Crystal record: Fe6CoNi3 (Amm2)

Fe6CoNi3 was modelled from Fe3Co2 (Fmmm; itself made from Fe by substitution) by replacing 75% of the Co by Ni in an ordered pattern.

Method
Our DFT code relaxed the cell in PBEsol, with our DFT code's soft PAW datasets, plane waves to 420 eV, Gaussian smearing of 0.1 eV. That geometry also served for LDA (VASP). A copy was also relaxed with the machine-learned potential PET-OMat-S.

Computing times, on virtual CPUs of a shared AMD EPYC server
Method | k-points | One run
PBEsol (our DFT code) | 11×8×8 | 2.3 min on 2 CPUs
LDA (VASP) | 11×8×8 | not given
PET-OMat-S | n/a | under 1 s on 1 CPU
One run is the wall time to compute the 10-atom cell from scratch, at fixed geometry with those k-points, plus any analysis of its bands, orbitals and charges, which differs between methods.

The cell's proportions changed by 43% as it relaxed. The density of states is a broadened average over interpolated bands, and can be 20% or more from the value at the Fermi level itself. Bulk Fe6CoNi3 was computed with parallel spins. At its relaxed geometry under PBEsol, the lower of two antiparallel starts ends within 15 meV per magnetic atom, so the true order is left open.

Properties
Property | PBEsol | PET-OMat-S | LDA
Formation energy (eV/atom) | 0.005 | −0.007 | n/a
Spin moment per atom (μB) | 1.74 | n/a | 1.61
Volume per atom (Å³) | 10.79 | 11.33 | n/a
Bulk modulus (GPa) | 190 | 158 | n/a
Density of states within 0.4 eV of E_F (states/eV per atom) | 1.18 | n/a | 1.35
Shear modulus (GPa) | 78 | 42 | n/a

It has no band gap in PBEsol, and the states at the Fermi level are mainly Fe d. r2SCAN in our DFT code has no result, as it relaxes the crystal to another structure.

Stability
At 0 K, PBEsol finds no imaginary vibration at the zone centre.

Structure
Orthorhombic, Amm2 (No. 38), with a = 3.479 Å, b = 3.466 Å, c = 17.890 Å
Fe 2a (0, 0, 0.3032), 2b (1/2, 0, 0.8031), 2b (1/2, 0, 0.1976), 2a (0, 0, 0.6978), 2a (0, 0, 0.4993), 2b (1/2, 0, 0.9994)
Ni 2a (0, 0, 0.0989), 2b (1/2, 0, 0.5984), 2b (1/2, 0, 0.4012)
Co 2a (0, 0, 0.9010)